Relaxed structures: CuAs7PS7Br

In CuAs7PS7Br, one Br atom in 4 was replaced by Cl, Se or Te. All runs used one cell of 68 atoms, in which the atoms and the lattice relaxed.

CuAs7PS7Br (P21/c), relaxed in r2SCAN+D3(BJ) (our DFT code):
{"group": "P2_1/c", "cell": {"a": 9.642, "b": 13.343, "c": 13.753, "beta": 96.41}, "sites": [["As", "4e", 0.0205, 0.603, 0.6516], ["As", "4e", 0.0677, 0.5561, 0.8282], ["As", "4e", 0.1557, 0.0509, 0.2011], ["As", "4e", 0.3553, 0.2432, 0.8366], ["As", "4e", 0.3763, 0.1704, 0.5762], ["As", "4e", 0.4115, 0.6102, 0.0067], ["As", "4e", 0.4677, 0.6371, 0.5531], ["Br", "4e", 0.352, 0.6476, 0.7622], ["Cu", "4e", 0.3866, 0.669, 0.2852], ["P", "4e", 0.1899, 0.5893, 0.2878], ["S", "4e", 0.0122, 0.6677, 0.3188], ["S", "4e", 0.1305, 0.5255, 0.1511], ["S", "4e", 0.1909, 0.0319, 0.8853], ["S", "4e", 0.2199, 0.1975, 0.446], ["S", "4e", 0.2947, 0.747, 0.5166], ["S", "4e", 0.436, 0.1649, 0.0893], ["S", "4e", 0.4836, 0.1146, 0.3363]]}

CuAs7PS7Br (P21/c), relaxed in rVV10 (our DFT code):
{"group": "P2_1/c", "cell": {"a": 9.652, "b": 13.401, "c": 13.893, "beta": 95.53}, "sites": [["As", "4e", 0.0281, 0.6098, 0.6534], ["As", "4e", 0.0703, 0.5599, 0.832], ["As", "4e", 0.162, 0.0488, 0.2027], ["As", "4e", 0.3453, 0.2451, 0.8383], ["As", "4e", 0.3682, 0.1738, 0.5821], ["As", "4e", 0.4122, 0.6113, 0.0028], ["As", "4e", 0.4728, 0.6335, 0.5559], ["Br", "4e", 0.3554, 0.6488, 0.7632], ["Cu", "4e", 0.3934, 0.6615, 0.2856], ["P", "4e", 0.1906, 0.5851, 0.2871], ["S", "4e", 0.0115, 0.666, 0.3188], ["S", "4e", 0.1341, 0.522, 0.1492], ["S", "4e", 0.187, 0.0373, 0.885], ["S", "4e", 0.2083, 0.1968, 0.4519], ["S", "4e", 0.2954, 0.7433, 0.5173], ["S", "4e", 0.4287, 0.1581, 0.09], ["S", "4e", 0.4783, 0.1106, 0.3401]]}

CuAs7PS7Br (P21/c), relaxed in r2SCAN+D4 (our DFT code):
{"group": "P2_1/c", "cell": {"a": 9.678, "b": 13.415, "c": 13.804, "beta": 96.51}, "sites": [["As", "4e", 0.0192, 0.6017, 0.6517], ["As", "4e", 0.0668, 0.5557, 0.8279], ["As", "4e", 0.1545, 0.0512, 0.2016], ["As", "4e", 0.3572, 0.2424, 0.8368], ["As", "4e", 0.3777, 0.1707, 0.5754], ["As", "4e", 0.4112, 0.6107, 0.0074], ["As", "4e", 0.4662, 0.6375, 0.5524], ["Br", "4e", 0.3511, 0.6476, 0.7621], ["Cu", "4e", 0.3855, 0.6698, 0.2849], ["P", "4e", 0.1898, 0.5896, 0.2872], ["S", "4e", 0.0126, 0.6675, 0.3179], ["S", "4e", 0.1304, 0.5256, 0.1513], ["S", "4e", 0.1915, 0.0308, 0.8847], ["S", "4e", 0.2222, 0.1984, 0.4455], ["S", "4e", 0.2944, 0.7474, 0.5165], ["S", "4e", 0.4379, 0.1655, 0.0894], ["S", "4e", 0.4844, 0.1159, 0.336]]}

CuAs7PS7Br (P21/c), relaxed in HSE06+D3(BJ) (our DFT code):
{"group": "P2_1/c", "cell": {"a": 9.481, "b": 12.974, "c": 13.487, "beta": 96.32}, "sites": [["As", "4e", 0.0294, 0.6119, 0.6527], ["As", "4e", 0.0761, 0.5585, 0.8306], ["As", "4e", 0.1638, 0.0475, 0.1989], ["As", "4e", 0.3486, 0.2461, 0.8337], ["As", "4e", 0.3705, 0.1691, 0.5778], ["As", "4e", 0.4139, 0.6087, 0.0042], ["As", "4e", 0.4759, 0.6347, 0.5576], ["Br", "4e", 0.3587, 0.6462, 0.7629], ["Cu", "4e", 0.3885, 0.6654, 0.2875], ["P", "4e", 0.1851, 0.5858, 0.2904], ["S", "4e", 0.0074, 0.6665, 0.3248], ["S", "4e", 0.1257, 0.5248, 0.1501], ["S", "4e", 0.1851, 0.0396, 0.8871], ["S", "4e", 0.2114, 0.1932, 0.4452], ["S", "4e", 0.2976, 0.7445, 0.5173], ["S", "4e", 0.4266, 0.1618, 0.0866], ["S", "4e", 0.4801, 0.1089, 0.3375]]}

CuAs7PS7Br (P21/c), relaxed in LDA (CP2K):
{"group": "P2_1/c", "cell": {"a": 9.409, "b": 12.825, "c": 13.467, "beta": 97.07}, "sites": [["As", "4e", 0.0318, 0.6149, 0.6591], ["As", "4e", 0.0819, 0.5582, 0.8385], ["As", "4e", 0.1633, 0.0516, 0.2044], ["As", "4e", 0.3447, 0.2462, 0.8326], ["As", "4e", 0.3702, 0.1704, 0.58], ["As", "4e", 0.4107, 0.608, 0.0007], ["As", "4e", 0.4749, 0.6321, 0.5581], ["Br", "4e", 0.355, 0.6496, 0.762], ["Cu", "4e", 0.3973, 0.6594, 0.2841], ["P", "4e", 0.1914, 0.5826, 0.2834], ["S", "4e", 0.0156, 0.6682, 0.3178], ["S", "4e", 0.1256, 0.5218, 0.1421], ["S", "4e", 0.1884, 0.0446, 0.8806], ["S", "4e", 0.2071, 0.1935, 0.4457], ["S", "4e", 0.2936, 0.7421, 0.514], ["S", "4e", 0.4265, 0.1566, 0.088], ["S", "4e", 0.4791, 0.1057, 0.3386]]}

Cl substituting for Br in CuAs7PS7Br (P21/c), 1 in 4, relaxed in r2SCAN+D3(BJ) (our DFT code):
68
Lattice="9.6171 0.0387 0.0247 0.0531 13.3218 -0.0109 -1.5474 -0.017 13.6237" pbc="T T T"
As 3.953 8.16 0.098
S 2.824 10.073 0.252
S 7.436 9.286 0.769
As 4.441 11.522 0.773
As 3.535 4.422 1.064
S 4.088 2.219 1.233
S 7.705 12.84 1.591
S 1.023 7.065 2.043
As 0.068 11.851 2.07
S 4.7 8.198 2.249
As 8.738 5.945 2.345
As 5.964 10.077 2.267
S 9.294 2.189 2.449
As 1.26 0.587 2.712
P 7.531 1.158 2.906
Cu 5.631 2.226 2.931
Br 5.925 4.672 3.244
Cl 3.038 11.311 3.582
P 1.373 7.898 3.921
Cu 3.244 9.009 3.881
As 7.657 7.309 4.113
S -0.42 8.875 4.381
As 0.277 12.518 4.469
S 4.179 1.501 4.583
As 2.934 3.395 4.565
As 8.957 5.288 4.748
S 7.904 0.334 4.785
S 1.295 6.253 5.227
S 4.793 8.907 5.58
As 5.342 11.105 5.758
S 1.451 2.612 6.054
As 4.456 4.83 6.071
S 6.067 3.37 6.596
As 4.93 1.464 6.736
As 3.173 11.891 6.912
S 2.043 9.982 7.044
As 3.667 8.522 7.533
S 6.665 10.745 7.527
As 2.745 2.269 7.846
S 3.292 4.472 8.011
S 6.848 7.122 8.365
As -0.796 8.042 8.859
S 0.292 12.988 8.876
As 5.209 9.943 9.033
S 3.961 11.833 9.049
As 7.912 0.792 9.177
S 8.472 4.467 9.285
As 0.435 5.993 9.544
Cu 4.802 4.446 9.732
P 6.704 5.506 9.699
Br 5.085 1.996 10.057
Br 2.227 8.647 10.39
Cu 2.548 11.09 10.721
P 0.644 12.146 10.75
As 6.912 12.692 10.904
S -1.117 11.098 11.168
As -0.624 7.417 11.275
As 2.127 3.254 11.41
S 3.367 5.152 11.401
As 8.082 1.43 11.59
S 7.055 6.356 11.569
S 0.445 0.447 12.085
S 4.046 11.149 12.45
As 4.587 8.946 12.604
As 3.672 1.834 12.904
S 0.666 4.045 12.917
S 5.29 3.299 13.398
As 4.152 5.205 13.542

Cl substituting for Br in CuAs7PS7Br (P21/c), 1 in 4, relaxed in rVV10 (our DFT code):
68
Lattice="9.636 0.0382 0.0807 0.0522 13.3587 -0.0048 -1.4715 -0.0109 13.7638" pbc="T T T"
As 3.97 8.192 0.069
S 2.836 10.151 0.28
S 7.569 9.291 0.754
As 4.498 11.598 0.858
As 3.474 4.402 1.176
S 4.032 2.14 1.28
S 7.764 12.792 1.67
S 1.067 7.029 2.046
As 0.15 11.783 2.129
S 4.769 8.16 2.255
As 6.084 10.068 2.317
As 8.741 5.901 2.374
S 9.332 2.167 2.53
As 1.338 0.556 2.768
P 7.558 1.098 2.995
Cu 5.596 2.122 2.993
Br 5.928 4.661 3.304
Cl 3.087 11.323 3.651
Cu 3.328 8.941 3.949
P 1.404 7.858 3.965
As 7.636 7.291 4.189
S -0.402 8.871 4.431
As 2.869 3.367 4.65
As 0.334 12.498 4.58
S 4.163 1.442 4.713
As 8.936 5.198 4.832
S 7.922 0.283 4.916
S 1.295 6.189 5.291
S 4.903 8.859 5.661
As 5.445 11.117 5.775
As 4.45 4.891 6.119
S 1.375 2.601 6.205
S 6.112 3.435 6.699
As 4.976 1.483 6.899
As 3.204 11.916 6.957
S 2.086 9.954 7.143
S 6.826 10.812 7.569
As 3.769 8.503 7.676
As 2.718 2.318 8.03
S 3.273 4.578 8.123
S 6.947 7.23 8.497
As -0.673 8.169 8.972
S 0.372 13.074 8.957
As 5.367 10.015 9.143
S 4.063 11.932 9.124
As 7.953 0.847 9.274
S 8.545 4.51 9.426
As 0.55 6.044 9.662
P 6.767 5.589 9.849
Cu 4.804 4.572 9.86
Br 5.124 2.028 10.19
Br 2.325 8.693 10.528
Cu 2.678 11.23 10.869
P 0.713 12.242 10.874
As 6.931 12.76 11.057
S -1.06 11.157 11.3
As -0.528 7.496 11.442
As 2.101 3.304 11.567
S 3.39 5.233 11.596
As 8.097 1.535 11.739
S 7.109 6.431 11.76
S 0.482 0.532 12.218
S 4.197 11.279 12.614
As 4.752 9.02 12.696
As 3.705 1.8 13.03
S 0.63 4.085 13.14
S 5.373 3.262 13.572
As 4.238 5.217 13.77

Cl substituting for Br in CuAs7PS7Br (P21/c), 1 in 4, relaxed in r2SCAN+D4 (our DFT code):
68
Lattice="9.6516 0.0378 0.0138 0.0517 13.3921 -0.0098 -1.5685 -0.0156 13.6749" pbc="T T T"
As 3.961 8.207 0.103
S 2.828 10.118 0.247
S 7.437 9.346 0.775
As 4.44 11.574 0.761
As 3.563 4.438 1.054
S 4.119 2.236 1.232
S 7.723 12.918 1.599
S 1.02 7.1 2.051
As 0.054 11.93 2.083
As 8.77 5.979 2.348
S 4.702 8.256 2.257
As 5.962 10.138 2.268
S 9.317 2.196 2.462
As 1.25 0.594 2.727
P 7.554 1.164 2.916
Cu 5.655 2.242 2.939
Br 5.952 4.691 3.253
Cl 3.032 11.366 3.589
P 1.373 7.94 3.927
Cu 3.239 9.063 3.89
As 7.69 7.348 4.113
S -0.422 8.916 4.383
As 0.267 12.589 4.482
S 4.196 1.524 4.594
As 2.957 3.422 4.581
S 7.93 0.334 4.793
As 8.994 5.329 4.753
S 1.299 6.296 5.235
S 4.785 8.963 5.597
As 5.337 11.16 5.786
S 1.471 2.64 6.066
As 4.479 4.849 6.097
S 6.084 3.381 6.619
As 4.942 1.478 6.749
As 3.17 11.949 6.943
S 2.037 10.041 7.066
As 3.657 8.574 7.548
S 6.656 10.792 7.556
As 2.759 2.289 7.862
S 3.312 4.489 8.037
S 6.855 7.15 8.397
As -0.821 8.071 8.892
S 0.278 13.057 8.911
As 5.198 9.988 9.058
S 3.955 11.88 9.083
As 7.934 0.792 9.206
S 8.486 4.496 9.319
As 0.415 6.025 9.58
P 6.718 5.534 9.733
Cu 4.819 4.462 9.766
Br 5.1 2.009 10.09
Br 2.215 8.695 10.423
Cu 2.532 11.141 10.755
P 0.632 12.21 10.782
As 6.934 12.759 10.933
S -1.13 11.164 11.2
As -0.642 7.453 11.309
S 3.377 5.166 11.436
As 2.14 3.266 11.451
As 8.111 1.424 11.619
S 7.072 6.391 11.6
S 0.44 0.44 12.118
S 4.027 11.198 12.491
As 4.573 8.996 12.658
As 3.685 1.852 12.954
S 0.678 4.057 12.956
S 5.298 3.322 13.443
As 4.157 5.227 13.579

Cl substituting for Br in CuAs7PS7Br (P21/c), 1 in 4, relaxed in HSE06+D3(BJ) (our DFT code):
68
Lattice="9.4581 0.0322 0.0366 0.0446 12.9616 -0.0099 -1.5042 -0.0149 13.3606" pbc="T T T"
As 3.911 7.916 0.072
S 2.799 9.827 0.269
S 7.386 8.979 0.773
As 4.43 11.235 0.833
As 3.416 4.319 1.069
S 3.933 2.122 1.18
S 7.625 12.392 1.55
S 0.964 6.862 1.988
As 0.135 11.415 2.049
S 4.657 7.9 2.202
S 9.204 2.106 2.333
As 8.517 5.747 2.274
As 5.924 9.762 2.272
As 1.323 0.52 2.632
P 7.462 1.083 2.824
Cu 5.528 2.119 2.85
Br 5.765 4.561 3.174
Cl 3.045 11.028 3.532
Cu 3.206 8.721 3.844
P 1.306 7.631 3.882
As 7.455 7.057 4.072
As 2.835 3.257 4.44
S -0.461 8.611 4.378
As 0.34 12.149 4.416
S 4.083 1.381 4.516
As 8.73 5.017 4.644
S 7.82 0.317 4.716
S 1.221 5.973 5.144
S 4.804 8.627 5.515
As 5.309 10.823 5.636
S 1.358 2.483 5.926
As 4.318 4.726 5.896
S 5.947 3.31 6.465
As 4.831 1.404 6.647
As 3.143 11.584 6.751
S 2.04 9.67 6.921
S 6.633 10.512 7.405
As 3.684 8.258 7.454
As 2.653 2.19 7.72
S 3.162 4.388 7.822
S 6.802 7.037 8.195
As -0.688 7.946 8.71
S 0.246 12.634 8.697
As 5.184 9.713 8.908
S 3.928 11.584 8.867
As 7.717 0.789 8.979
S 8.394 4.363 9.027
As 0.518 5.877 9.325
Cu 4.718 4.374 9.518
P 6.653 5.404 9.483
Br 4.955 1.929 9.86
Br 2.258 8.396 10.204
Cu 2.523 10.834 10.556
P 0.587 11.86 10.587
As 6.723 12.392 10.742
S -1.151 10.817 11.047
As -0.521 7.242 11.092
As 2.047 3.206 11.154
S 3.29 5.086 11.202
As 7.885 1.504 11.358
S 6.997 6.186 11.37
S 0.397 0.538 11.875
As 4.577 8.691 12.348
S 4.068 10.889 12.259
As 3.554 1.757 12.603
S 0.59 3.992 12.657
S 5.189 3.178 13.14
As 4.071 5.085 13.321

Cl substituting for Br in CuAs7PS7Br (P21/c), 1 in 4, relaxed in LDA (CP2K):
68
Lattice="9.3865 0.0444 -0.0219 0.0619 12.7967 -0.0247 -1.5755 -0.0316 13.3193" pbc="T T T"
As 3.852 7.815 -0.012
S 2.752 9.751 0.207
S 7.371 8.846 0.704
As 4.402 11.129 0.814
As 3.399 4.262 1.077
S 3.899 2.034 1.161
S 7.557 12.129 1.582
S 0.97 6.748 1.86
As 8.418 5.681 2.101
S 4.608 7.752 2.138
As 0.182 11.198 2.132
As 5.91 9.617 2.236
S 9.03 2.087 2.334
As 1.293 0.554 2.676
Cu 5.387 1.994 2.837
P 7.325 1.004 2.853
Br 5.761 4.441 3.13
Cl 2.993 10.851 3.491
Cu 3.249 8.563 3.749
P 1.346 7.51 3.759
As 7.39 7.008 3.933
S -0.408 8.521 4.265
As 2.762 3.214 4.378
S 4.017 1.316 4.479
As 8.651 4.914 4.48
As 0.39 11.999 4.498
S 7.732 0.276 4.759
S 1.238 5.846 5.026
S 4.741 8.465 5.431
As 5.247 10.684 5.546
As 4.27 4.696 5.828
S 1.272 2.462 5.888
S 5.901 3.29 6.441
As 4.777 1.372 6.632
As 3.063 11.457 6.665
S 1.956 9.528 6.835
S 6.59 10.375 7.316
As 3.609 8.124 7.397
As 2.576 2.18 7.692
S 3.091 4.402 7.78
S 6.668 7.005 8.186
S 0.22 12.504 8.546
As 7.558 0.775 8.794
As -0.719 7.873 8.751
As 5.138 9.588 8.847
S 3.871 11.478 8.797
S 8.196 4.282 9.026
As 0.449 5.739 9.353
Cu 4.539 4.392 9.486
P 6.478 5.373 9.485
Br 4.878 1.943 9.791
Br 2.146 8.331 10.13
P 0.602 11.75 10.446
Cu 2.54 10.771 10.456
As 6.633 12.186 10.581
S -1.106 10.653 10.918
As 1.926 3.173 11.082
S 3.195 5.063 11.149
As -0.546 7.14 11.146
As 7.733 1.537 11.18
S 6.86 6.148 11.377
S 0.352 0.601 11.747
As 4.474 8.579 12.23
S 3.981 10.805 12.167
As 3.456 1.692 12.51
S 0.477 3.944 12.624
S 5.109 3.089 13.083
As 4.003 5.018 13.284

Se substituting for Br in CuAs7PS7Br (P21/c), 1 in 4, spin-polarized, relaxed in r2SCAN+D3(BJ) (our DFT code):
68
Lattice="9.5689 0.0009 0.0545 0.0009 13.3817 0.0151 -1.4976 0.0151 13.6054" pbc="T T T"
As 3.915 8.174 0.067
S 2.735 10.022 0.279
S 7.425 9.311 0.792
As 3.49 4.38 1.107
S 4.058 2.181 1.258
As 4.208 11.418 1.292
S 7.528 12.823 1.743
S 1.015 7.077 2.011
As -0.01 11.913 2.14
S 4.658 8.031 2.223
S 9.176 2.166 2.444
As 8.689 5.915 2.367
As 5.945 9.903 2.359
As 1.223 0.621 2.663
P 7.449 1.118 2.979
Cu 5.556 2.19 2.986
Br 5.905 4.637 3.271
Se 3.065 11.424 3.45
Cu 3.261 9.051 3.807
P 1.368 7.931 3.877
As 7.614 7.295 4.128
S -0.419 8.912 4.337
As 0.26 12.644 4.507
S 4.103 1.518 4.636
As 2.881 3.42 4.603
As 8.921 5.283 4.775
S 7.894 0.359 4.877
S 1.302 6.304 5.209
S 4.788 8.985 5.554
As 5.341 11.187 5.748
S 1.399 2.664 6.108
As 4.427 4.858 6.084
S 6.029 3.393 6.616
As 4.878 1.497 6.782
As 3.186 11.974 6.918
S 2.029 10.074 6.998
As 3.632 8.586 7.485
S 6.65 10.777 7.54
As 2.704 2.329 7.894
S 3.269 4.527 8.034
S 6.839 7.14 8.346
As -0.754 8.092 8.818
S 0.31 13.056 8.882
As 5.18 9.961 9.015
S 3.95 11.873 9.06
As 7.945 0.787 9.183
S 8.424 4.494 9.376
As 0.445 6.052 9.587
P 6.662 5.563 9.723
Cu 4.774 4.482 9.753
Br 5.114 2.03 10.059
Br 2.231 8.709 10.36
Cu 2.568 11.161 10.797
P 0.634 12.195 10.751
As 6.859 12.739 10.912
S -1.14 11.16 11.144
As -0.631 7.536 11.254
As 2.127 3.267 11.431
S 3.35 5.172 11.429
As 8.101 1.393 11.608
S 6.978 6.474 11.573
S 0.498 0.421 12.078
S 4.053 11.296 12.454
As 4.591 9.174 12.591
As 3.692 1.844 12.908
S 0.664 4.042 12.946
S 5.297 3.32 13.403
As 4.151 5.217 13.564

Se substituting for Br in CuAs7PS7Br (P21/c), 1 in 4, spin-polarized, relaxed in rVV10 (our DFT code):
68
Lattice="9.5494 0.0059 0.1401 0.0083 13.4744 -0.0383 -1.3738 -0.0401 13.7675" pbc="T T T"
As 5.638 5.202 0.079
S 2.757 10.201 0.254
S 7.559 9.355 0.709
As 3.402 4.343 1.242
S 3.974 2.084 1.302
As 4.297 11.564 1.324
S 7.572 12.801 1.81
S 1.102 7.03 1.993
S 4.709 8.053 2.159
As 0.094 11.87 2.208
As 6.07 9.939 2.34
As 8.701 5.854 2.391
S 9.174 2.124 2.572
As 1.298 0.565 2.781
P 7.431 1.04 3.099
Cu 5.481 2.073 3.052
Br 5.897 4.618 3.337
Se 3.135 11.464 3.544
Cu 3.34 9.028 3.844
P 1.412 7.91 3.892
As 7.565 7.287 4.155
S -0.403 8.924 4.314
As 0.297 12.676 4.622
As 2.801 3.427 4.711
S 4.044 1.477 4.779
As 8.869 5.222 4.869
S 7.836 0.311 5.054
S 1.297 6.28 5.27
S 4.906 8.91 5.601
As 5.515 11.157 5.738
As 4.432 4.926 6.157
S 1.3 2.699 6.284
S 6.064 3.441 6.734
As 3.309 12.014 6.921
As 4.883 1.513 6.959
S 2.106 10.088 7.064
As 3.726 8.564 7.587
S 6.864 10.772 7.572
As 2.653 2.406 8.098
S 3.26 4.651 8.172
S 6.947 7.193 8.489
As -0.591 8.174 8.917
S 0.475 13.178 8.913
As 5.36 9.986 9.097
S 4.121 11.96 9.106
As 8.02 0.824 9.295
S 8.505 4.509 9.609
As 0.595 6.085 9.763
Cu 4.777 4.58 9.914
P 6.726 5.619 9.912
Br 5.159 2.028 10.193
Br 2.348 8.763 10.472
P 0.762 12.314 10.825
Cu 2.754 11.321 10.918
As 6.898 12.828 10.996
S -1.025 11.234 11.192
As -0.531 7.633 11.425
As 2.118 3.279 11.623
S 3.392 5.214 11.678
As 8.111 1.461 11.782
S 7.006 6.559 11.791
S 0.561 0.464 12.229
As 4.801 9.239 12.643
S 4.279 11.42 12.574
As 3.742 1.751 13.045
S 0.646 4.028 13.213
S 5.401 3.214 13.603
As 2.532 8.247 13.746

Se substituting for Br in CuAs7PS7Br (P21/c), 1 in 4, spin-polarized, relaxed in r2SCAN+D4 (our DFT code):
68
Lattice="9.6033 0.0008 0.0519 0.0007 13.4579 0.0128 -1.507 0.0128 13.6555" pbc="T T T"
As 3.927 8.226 0.07
S 2.741 10.071 0.282
S 7.431 9.379 0.792
As 3.517 4.396 1.103
S 4.092 2.199 1.264
As 4.206 11.471 1.301
S 7.546 12.908 1.756
S 1.02 7.113 2.017
As -0.026 11.996 2.147
S 4.67 8.084 2.229
As 8.727 5.951 2.376
As 5.951 9.96 2.363
S 9.205 2.172 2.459
As 1.216 0.623 2.672
P 7.475 1.128 2.995
Cu 5.586 2.212 3
Br 5.934 4.662 3.283
Se 3.063 11.481 3.454
Cu 3.265 9.105 3.813
P 1.374 7.975 3.88
As 7.652 7.34 4.132
S -0.414 8.957 4.336
As 0.253 12.722 4.514
S 4.123 1.541 4.649
As 2.906 3.447 4.624
As 8.962 5.33 4.786
S 7.923 0.364 4.89
S 1.311 6.351 5.216
S 4.785 9.043 5.57
As 5.345 11.243 5.774
S 1.423 2.691 6.127
As 4.454 4.876 6.114
S 6.051 3.404 6.639
As 4.895 1.51 6.798
As 3.193 12.036 6.947
S 2.031 10.139 7.02
As 3.627 8.643 7.5
S 6.649 10.825 7.565
As 2.724 2.347 7.914
S 3.295 4.543 8.064
S 6.855 7.166 8.382
As -0.772 8.12 8.851
S 0.31 13.132 8.914
As 5.178 10.01 9.039
S 3.954 11.925 9.091
As 7.981 0.788 9.219
S 8.446 4.525 9.423
As 0.432 6.086 9.629
Cu 4.798 4.497 9.79
P 6.682 5.592 9.763
Br 5.138 2.042 10.093
Br 2.224 8.761 10.394
Cu 2.564 11.215 10.83
P 0.633 12.262 10.78
As 6.892 12.81 10.94
S -1.142 11.229 11.168
As -0.648 7.577 11.289
As 2.148 3.273 11.478
S 3.366 5.182 11.468
As 8.138 1.383 11.645
S 6.996 6.512 11.609
S 0.501 0.41 12.114
S 4.045 11.353 12.491
As 4.588 9.234 12.639
As 3.717 1.859 12.962
S 0.684 4.047 12.992
S 5.316 3.343 13.45
As 4.163 5.238 13.605

Se substituting for Br in CuAs7PS7Br (P21/c), 1 in 4, spin-polarized, relaxed in HSE06+D3(BJ) (our DFT code):
68
Lattice="9.3988 -0.0055 0.0775 -0.0081 13.0332 0.0356 -1.4367 0.0369 13.3188" pbc="T T T"
As 3.868 7.9 0.058
S 2.691 9.746 0.305
S 7.362 8.969 0.819
As 3.385 4.284 1.117
S 3.893 2.083 1.194
As 4.228 11.086 1.238
S 7.453 12.336 1.741
S 0.976 6.914 1.992
As 0.094 11.475 2.149
S 4.578 7.741 2.205
S 9.041 2.065 2.336
As 8.495 5.722 2.327
As 5.883 9.579 2.375
As 1.282 0.56 2.587
P 7.355 0.997 2.908
Cu 5.435 2.042 2.894
Br 5.777 4.488 3.187
Se 3.073 11.212 3.424
Cu 3.201 8.839 3.783
P 1.293 7.721 3.871
As 7.398 7.035 4.106
S 8.905 8.665 4.429
As 2.77 3.315 4.472
As 0.342 12.282 4.479
S 3.976 1.421 4.56
As 8.714 5.031 4.707
S 7.8 0.315 4.821
S 1.236 6.083 5.165
S 4.793 8.744 5.49
As 5.303 10.942 5.636
As 4.301 4.771 5.892
S 1.297 2.572 5.981
S 5.912 3.338 6.468
As 4.764 1.451 6.677
As 3.159 11.695 6.788
S 2.032 9.786 6.902
As 3.66 8.347 7.413
S 6.63 10.573 7.417
As 2.61 2.279 7.76
S 3.152 4.47 7.83
S 6.804 7.082 8.161
As -0.635 8.035 8.659
S 0.275 12.719 8.719
As 5.178 9.752 8.896
S 3.937 11.639 8.905
As 7.751 0.79 8.977
S 8.368 4.421 9.104
As 0.549 5.978 9.359
Cu 4.708 4.424 9.514
P 6.624 5.481 9.485
Br 4.987 1.976 9.836
Br 2.279 8.492 10.194
Cu 2.547 10.937 10.644
P 0.591 11.943 10.613
As 6.669 12.475 10.776
As -0.527 7.392 11.063
S -1.164 10.919 11.056
As 2.055 3.262 11.152
S 3.306 5.133 11.213
As 7.901 1.501 11.361
S 6.916 6.321 11.359
S 0.456 0.55 11.857
As 4.587 8.918 12.346
S 4.057 11.054 12.325
As 3.573 1.786 12.568
S 0.609 4.037 12.672
S 5.213 3.197 13.116
As 4.106 5.104 13.327

Se substituting for Br in CuAs7PS7Br (P21/c), 1 in 4, spin-polarized, relaxed in LDA (CP2K):
68
Lattice="9.2977 0.0222 0.0606 0.031 12.8868 -0.039 -1.4444 -0.0435 13.2416" pbc="T T T"
As 5.516 5.014 0.071
S 2.709 9.823 0.225
S 7.379 8.893 0.671
S 3.832 1.973 1.183
As 3.331 4.203 1.172
As 4.291 11.125 1.178
S 7.439 12.081 1.726
S 1.042 6.742 1.809
As 8.413 5.627 2.11
S 4.572 7.67 2.061
As 5.918 9.516 2.272
As 0.21 11.218 2.254
S 8.907 2.016 2.374
As 1.295 0.528 2.705
P 7.229 0.919 2.93
Cu 5.307 1.928 2.861
Br 5.763 4.377 3.14
Se 3.04 10.965 3.445
P 1.38 7.526 3.707
Cu 3.283 8.607 3.676
As 7.338 6.977 3.904
S -0.389 8.532 4.172
As 2.708 3.232 4.414
S 3.947 1.332 4.53
As 8.599 4.896 4.503
As 0.379 12.14 4.57
S 7.636 0.295 4.88
S 1.251 5.882 5.002
S 4.783 8.501 5.378
As 5.309 10.723 5.472
As 4.253 4.724 5.821
S 1.226 2.512 5.952
S 5.878 3.322 6.446
As 3.161 11.534 6.563
As 4.739 1.409 6.671
S 1.994 9.63 6.749
As 3.603 8.182 7.314
S 6.637 10.383 7.296
As 2.553 2.25 7.741
S 3.085 4.469 7.787
S 6.68 7.019 8.159
S 0.335 12.573 8.465
As -0.626 7.917 8.665
As 7.622 0.753 8.764
As 5.146 9.616 8.781
S 3.908 11.532 8.753
S 8.18 4.317 9.138
As 0.518 5.804 9.383
Cu 4.533 4.433 9.487
P 6.46 5.431 9.502
Br 4.942 1.979 9.747
Br 2.194 8.417 10.057
P 0.665 11.826 10.379
Cu 2.622 10.862 10.475
As 6.61 12.263 10.518
S -1.056 10.74 10.818
As 1.952 3.209 11.074
As -0.525 7.276 11.091
As 7.745 1.514 11.161
S 3.23 5.087 11.183
S 6.781 6.276 11.38
S 0.437 0.59 11.687
As 4.567 8.816 12.124
S 4.068 10.983 12.144
As 3.496 1.672 12.43
S 0.515 3.934 12.651
S 5.158 3.044 13.034
As 2.361 7.872 13.163

Te substituting for Br in CuAs7PS7Br (P21/c), 1 in 4, relaxed in r2SCAN+D3(BJ) (our DFT code):
68
Lattice="9.6816 -0.0154 0.0674 -0.0194 13.383 -0.0534 -1.493 -0.0512 13.5109" pbc="T T T"
As 3.968 8.287 0.067
S 2.929 10.253 0.314
S 7.549 9.327 0.581
As 4.597 11.641 0.944
As 3.499 4.398 1.119
S 4.053 2.198 1.247
S 7.641 13.004 1.452
As -0.06 12.038 1.91
S 1.106 6.93 1.979
S 4.864 8.214 2.153
As 6.171 10.083 2.185
As 8.804 5.893 2.313
S 9.247 2.241 2.583
As 1.157 0.677 2.768
P 7.479 1.177 2.908
Cu 5.59 2.258 2.94
Br 5.93 4.71 3.261
Te 3.017 11.36 3.434
P 1.487 7.776 3.848
Cu 3.408 8.854 3.822
As 7.8 7.387 4.019
S -0.242 8.898 4.22
As 0.043 12.552 4.349
S 4.16 1.488 4.582
As 2.901 3.368 4.587
S 7.778 0.236 4.745
As 8.927 5.29 4.738
S 1.255 6.183 5.197
S 4.876 8.646 5.584
As 5.47 10.843 5.645
S 1.437 2.572 6.09
As 4.446 4.796 6.079
S 6.064 3.339 6.577
As 3.277 11.739 6.578
As 4.931 1.425 6.729
S 2.088 9.877 6.882
As 3.658 8.42 7.509
S 6.714 10.623 7.512
As 2.759 2.225 7.864
S 3.304 4.427 8.026
S 6.861 7.075 8.384
S 0.315 13.008 8.718
As -0.844 8.052 8.825
S 3.922 11.806 8.876
As 5.158 9.935 8.968
As 8.071 0.705 9.079
S 8.501 4.421 9.3
As 0.395 6.006 9.512
Cu 4.839 4.382 9.724
P 6.732 5.458 9.711
Br 5.193 1.933 9.998
Br 2.135 8.691 10.299
Cu 2.569 11.128 10.643
P 0.649 12.196 10.608
As 6.978 12.675 10.761
S -1.109 11.143 11.02
As -0.669 7.432 11.241
As 2.146 3.262 11.336
S 3.397 5.149 11.358
As 8.206 1.358 11.49
S 7.078 6.313 11.584
S 0.505 0.442 11.97
S 4.141 11.223 12.251
As 4.632 9.044 12.37
As 3.697 1.808 12.8
S 0.682 4.027 12.853
S 5.311 3.265 13.322
As 4.175 5.171 13.503
